Trigonal ScTlS2 from first principles

ScTlS2 was derived from ErTlTe2 (R-3m) by replacing Te by Se, then replacing Er by Sc, then replacing Se by S.

Structure relaxed by PBEsol in the program Quantum ESPRESSO. Also run on that structure: the hybrid HSEsol (VASP) and SCAN (VASP). Relaxed separately: the machine-learned potential PET-OMat-S.

Computing times, on virtual CPUs of a shared server
Method | k-points | One run
PBEsol (Quantum ESPRESSO) | 9×9×9 | 84 s on 2 CPUs
SCAN (VASP) | 9×9×9 | not given
HSEsol (VASP) | 5×5×5 | not given
PET-OMat-S | n/a | under 1 s on 1 CPU
One run is the wall time to compute the 4-atom cell from scratch, at fixed geometry with those k-points, plus any analysis of its bands, orbitals and charges, which differs between methods.

The HSEsol k-mesh misses a band edge, which was reached by a step of 0.42 eV along the PBEsol bands. Spin-orbit coupling is left out of the properties listed below, though the crystal holds Tl. The formation energy's elemental references include the S8 molecule.

The crystal is trigonal (R-3m). Its primitive cell in extended XYZ format, in Å:
4
Lattice="1.8684 3.2362 0 -1.8684 3.2362 0 0 -2.1575 7.3429" pbc="T T T"
S 0 4.315 1.41
S 0 0 5.933
Sc 0 0 0
Tl 0 2.157 3.671

Sc has 6 S at 2.58 Å; Tl has 6 S at 3.13 Å.

Property | Method and value
Band gap (eV) | PBEsol gives 0.64, HSEsol gives 1.20, SCAN gives 0.96
Formation energy (eV/atom) | PBEsol gives −1.415, PET-OMat-S gives −1.382
Volume per atom (Å³) | PBEsol gives 22.20, PET-OMat-S gives 23.60
Bulk modulus (GPa) | PET-OMat-S gives 51

In PBEsol the gap is indirect; the valence edge is mainly S p.

A sample of this composition has been made, with a cell that fits P63/mmc (Teske et al., 2008).

At 0 K, PET-OMat-S finds no imaginary vibration in a supercell of 16 atoms.